Crystal record: Ni3Hf2S2 (R-3m)

Ni3Hf2S2 was derived from Ni3Sn2S2 (R-3m) by replacing Sn by Hf.

Method
The DFT code relaxed the cell in PBEsol, with the DFT code's soft PAW datasets, plane waves to 420 eV, Gaussian smearing of 0.1 eV. A copy was also relaxed with the machine-learned potential PET-OMat-S and r2SCAN.

Computing times, on virtual CPUs of a shared Intel Xeon (Granite Rapids) server
Method | k-points | One run
PBEsol | 9×9×9 | 77 s on 1 CPU
r2SCAN | 9×9×9 | 76 s on 2 CPUs
PET-OMat-S | n/a | under 1 s on 1 CPU
One run is the wall time to compute the 7-atom cell from scratch, at fixed geometry with those k-points, plus any analysis of its bands, orbitals and charges, which differs between methods.

The density of states is a broadened average over interpolated bands, and can be 20% or more from the value at the Fermi level itself. The properties listed below are for a state with no moment on Ni. The formation energy's elemental references include the S8 molecule.

Structure
The crystal is trigonal (R-3m). Its primitive cell in POSCAR format:
Ni3Hf2S2
1.0
2.5663 1.4817 4.3638
-2.5663 1.4817 4.3638
0 -2.9633 4.3638
S Ni Hf
2 3 2
Direct
0.2053 0.2053 0.2053
0.7947 0.7947 0.7947
0.5 0.5 0
0 0.5 0.5
0.5 0 0.5
0 0 0
0.5 0.5 0.5

Properties
Property | Method and value
Formation energy (eV/atom) | PBEsol gives −0.612, PET-OMat-S gives −0.553, r2SCAN gives −0.588
Volume per atom (Å³) | PBEsol gives 14.22, PET-OMat-S gives 14.74, r2SCAN gives 14.58
Bulk modulus (GPa) | PBEsol gives 157, PET-OMat-S gives 136, r2SCAN gives 147
Density of states at E_F (states/eV per atom) | PBEsol gives 0.68, r2SCAN gives 0.59
Shear modulus (GPa) | PBEsol gives 59, PET-OMat-S gives 51, r2SCAN gives 62
Debye temperature from elasticity (K) | PBEsol gives 335, PET-OMat-S gives 315, r2SCAN gives 346

It has no band gap in PBEsol, and the states at the Fermi level are mainly Hf d and Ni d.

Stability
At 0 K, PBEsol finds it unstable, with imaginary vibration at the zone centre (down to 56i cm⁻¹).